Relaxed structures from a DFT study of Nb on Ga's site in GaN (P63mc)

They can include metastable forms and reference structures, such as a clean host or a free molecule. Learned potentials proposed many of the starting structures, and made any amorphous part.

A periodic cell (Ga35N36Nb, charge +2), relaxed in DD-RSH-CAM:
72
Lattice="9.5516 0 0 4.7758 8.2719 0 0 0 10.3689" pbc="T T T"
Ga 3.243 1.867 0.017
Ga 6.319 1.864 0.018
Ga 4.785 4.599 0.002
Ga 7.922 4.635 0.017
Ga 11.199 4.63 0.017
Ga 6.385 7.297 0.017
Ga 12.733 7.294 0.018
Ga 9.559 7.355 0.011
N 9.552 1.836 1.903
N 3.187 1.839 1.955
N 6.37 1.839 1.955
N 4.779 4.594 1.95
N 7.962 4.594 1.953
N 11.148 4.593 1.954
N 12.739 7.349 1.954
N 6.371 7.35 1.952
N 9.555 7.351 1.955
Ga 1.644 0.89 2.62
Ga 4.778 0.911 2.604
Ga 7.912 0.888 2.622
Ga 3.195 3.68 2.604
Ga 6.364 3.68 2.604
Ga 9.555 3.732 2.62
Ga 4.78 6.424 2.604
Ga 7.97 6.436 2.604
Ga 11.14 6.435 2.604
N 4.784 0.922 4.548
N 3.194 3.681 4.548
N 6.376 3.681 4.548
N 4.785 6.436 4.548
N 7.969 6.437 4.548
N 11.151 6.437 4.548
N 1.597 0.923 4.551
N 7.969 0.923 4.552
N 9.559 3.676 4.551
Ga 3.2 1.848 5.178
Ga 6.366 1.848 5.179
Ga 9.558 1.84 5.177
Ga 4.784 4.598 5.185
Ga 7.958 4.603 5.18
Ga 11.161 4.602 5.179
Ga 6.375 7.345 5.179
Ga 12.745 7.343 5.179
Ga 9.56 7.356 5.184
N 3.191 1.84 7.138
N 6.365 1.84 7.139
N 4.78 4.595 7.14
N 7.96 4.596 7.141
N 11.151 4.595 7.138
N 6.372 7.348 7.14
N 12.738 7.345 7.138
N 9.555 7.351 7.139
N 9.553 1.835 7.162
Ga 1.616 0.908 7.702
Ga 7.939 0.904 7.7
Ga 9.557 3.697 7.702
Ga 4.778 0.913 7.762
Ga 3.193 3.679 7.766
Ga 6.367 3.678 7.767
Ga 4.78 6.428 7.766
Ga 7.969 6.436 7.763
Ga 11.142 6.434 7.762
N 1.601 0.933 9.733
N 4.781 0.916 9.724
N 7.958 0.918 9.733
N 3.194 3.681 9.727
N 6.38 3.679 9.728
N 9.568 3.672 9.733
N 4.785 6.441 9.728
N 7.974 6.439 9.723
N 11.144 6.437 9.724
Nb 9.551 1.835 10.336

A periodic cell (Ga35N36Nb, charge +1, net moment 1 μB), relaxed in DD-RSH-CAM:
72
Lattice="9.5516 0 0 4.7758 8.2719 0 0 0 10.3689" pbc="T T T"
Ga 3.238 1.86 0.022
Ga 6.323 1.858 0.024
Ga 4.798 4.607 0.004
Ga 7.962 4.626 0.01
Ga 11.186 4.623 0.019
Ga 6.401 7.33 0.01
Ga 12.73 7.3 0.022
Ga 9.565 7.357 0.007
N 3.186 1.837 1.967
N 6.368 1.837 1.968
N 9.546 1.826 1.957
N 4.785 4.595 1.954
N 7.97 4.593 1.955
N 11.148 4.587 1.965
N 12.739 7.344 1.965
N 6.377 7.352 1.954
N 9.559 7.351 1.956
Ga 1.608 0.905 2.614
Ga 4.777 0.913 2.606
Ga 7.939 0.9 2.623
Ga 3.196 3.678 2.602
Ga 6.373 3.679 2.6
Ga 9.553 3.684 2.612
Ga 4.785 6.429 2.6
Ga 7.973 6.434 2.599
Ga 11.143 6.428 2.604
N 3.202 3.683 4.549
N 6.381 3.682 4.549
N 4.791 6.437 4.549
N 7.975 6.438 4.547
N 1.603 0.925 4.564
N 4.789 0.921 4.552
N 7.973 0.922 4.566
N 9.566 3.676 4.563
N 11.155 6.438 4.551
Ga 3.204 1.848 5.18
Ga 6.373 1.848 5.183
Ga 9.563 1.84 5.197
Ga 4.791 4.6 5.189
Ga 7.967 4.603 5.181
Ga 11.165 4.601 5.179
Ga 6.382 7.349 5.181
Ga 12.749 7.346 5.183
Ga 9.565 7.356 5.188
N 3.203 1.846 7.133
N 6.37 1.843 7.14
N 4.788 4.598 7.145
N 7.963 4.6 7.135
N 11.165 4.6 7.132
N 6.379 7.345 7.136
N 12.744 7.344 7.139
N 9.562 7.353 7.144
N 9.558 1.835 7.19
Ga 1.635 0.905 7.728
Ga 7.937 0.901 7.731
Ga 9.566 3.712 7.729
Ga 4.784 0.919 7.773
Ga 3.199 3.681 7.777
Ga 6.378 3.68 7.775
Ga 4.788 6.434 7.774
Ga 7.973 6.435 7.769
Ga 11.151 6.432 7.772
N 1.671 0.925 9.704
N 4.785 0.919 9.73
N 7.889 0.88 9.738
N 3.208 3.688 9.737
N 6.393 3.682 9.735
N 9.595 3.729 9.699
N 7.98 6.44 9.726
N 11.15 6.434 9.73
N 4.795 6.452 9.734
Nb 9.53 1.811 10.282

A periodic cell (Ga35N36Nb, net moment 2 μB), relaxed in DD-RSH-CAM:
72
Lattice="9.5516 0 0 4.7758 8.2719 0 0 0 10.3689" pbc="T T T"
Ga 3.216 1.834 0.011
Ga 6.346 1.834 0.012
Ga 7.961 4.626 0.007
Ga 11.159 4.624 0.012
Ga 6.398 7.336 0.007
Ga 12.72 7.332 0.013
N 4.78 4.594 1.947
N 9.554 7.351 1.949
N 3.187 1.836 1.964
N 6.37 1.835 1.964
N 9.553 1.835 2
N 7.964 4.595 1.959
N 11.145 4.593 1.965
N 6.373 7.351 1.958
N 12.738 7.351 1.965
Ga 1.587 0.922 2.605
Ga 4.779 0.915 2.595
Ga 7.971 0.923 2.608
Ga 3.19 3.676 2.591
Ga 6.37 3.677 2.591
Ga 9.554 3.666 2.607
Ga 4.781 6.431 2.591
Ga 7.966 6.434 2.594
Ga 11.144 6.434 2.595
N 4.784 0.917 4.544
N 3.196 3.682 4.541
N 6.373 3.682 4.541
N 4.785 6.433 4.542
N 7.972 6.439 4.543
N 11.149 6.438 4.544
N 1.601 0.923 4.568
N 7.968 0.922 4.572
N 9.561 3.679 4.571
Ga 3.198 1.846 5.178
Ga 6.368 1.846 5.178
Ga 9.561 1.84 5.21
Ga 4.785 4.598 5.188
Ga 7.961 4.603 5.176
Ga 11.159 4.601 5.179
Ga 6.376 7.349 5.176
Ga 12.744 7.347 5.179
Ga 9.56 7.355 5.19
N 3.201 1.846 7.124
N 6.356 1.845 7.124
N 4.781 4.595 7.143
N 7.948 4.602 7.123
N 11.161 4.6 7.125
N 6.37 7.334 7.123
N 12.738 7.335 7.125
N 9.555 7.351 7.144
N 9.554 1.836 7.212
Ga 1.64 0.892 7.748
Ga 7.918 0.893 7.75
Ga 9.553 3.726 7.749
Ga 4.778 0.92 7.779
Ga 3.189 3.676 7.777
Ga 6.372 3.675 7.778
Ga 4.779 6.434 7.778
Ga 7.961 6.431 7.779
Ga 11.148 6.43 7.78
N 1.715 0.859 9.686
N 4.782 0.923 9.731
N 7.846 0.851 9.69
N 3.188 3.676 9.736
N 6.381 3.676 9.737
N 9.564 3.813 9.686
N 4.784 6.446 9.737
N 7.968 6.435 9.728
N 11.15 6.434 9.731
Nb 9.546 1.836 10.217
Ga 4.782 4.6 10.364
Ga 9.558 7.355 10.36
